Crystal record: MoTiV2O8 (Cm)

This crystal was built from HfTiV2O8 (Cm; itself made from TiO2 by substitution) by replacing Hf by Mo.

How was it computed?
The geometry is from PBEsol (420 eV cutoff) under symmetry constraints. Values from the machine-learned potential MACE-MPA-0 follow a separate relaxation.

Computing times, on virtual CPUs of a shared Intel Xeon (Granite Rapids) server
Method | k-points | One run
PBEsol | 8×8×5 | 88 s on 8 CPUs
HSE06 | 5×5×3 | 8.3 min on 4 CPUs
MACE-MPA-0 | n/a | 1 s on 1 CPU
One run is the wall time to compute the 12-atom cell from scratch, at fixed geometry with those k-points, plus any analysis of its bands, orbitals and charges, which differs between methods.

The density of states is a broadened average over interpolated bands, and can be 20% or more from the value at the Fermi level itself. PBEsol often misses the gap of magnetic compounds like this one. Bulk MoTiV2O8 was computed with parallel spins. At its relaxed geometry under PBEsol, the lower of two antiparallel starts ends within 15 meV per magnetic atom, so the true order is left open.

Where are the atoms?
The crystal is monoclinic, Cm (No. 8), with a = 12.195 Å, b = 3.779 Å, c = 6.405 Å, β = 107.4°. Its sites are O 2a (0.9432, 0, 0.650), 2a (0.3643, 0, 0.305), 2a (0.8584, 0, 0.985), 2a (0.0575, 0, 0.365), 2a (0.2621, 0, 0.653), 2a (0.1442, 0, 0.013), 2a (0.7347, 0, 0.349), 2a (0.6354, 0, 0.700); Ti 2a (0.8963, 0, 0.278); V 2a (0.2031, 0, 0.297), 2a (0.8006, 0, 0.697); Mo 2a (0.1003, 0, 0.708).

What does the calculation predict?
Property | PBEsol | MACE-MPA-0
Formation energy (eV/atom) | −2.441 | n/a
Spin moment per atom (μB) | 0.28 | n/a
Volume per atom (Å³) | 11.74 | 12.72
Bulk modulus (GPa) | n/a | 141
Density of states within 0.4 eV of E_F (states/eV per atom) | 0.49 | n/a

It has no band gap in PBEsol.

What is known of its stability?
At 0 K, MACE-MPA-0 finds no imaginary vibration at the zone centre.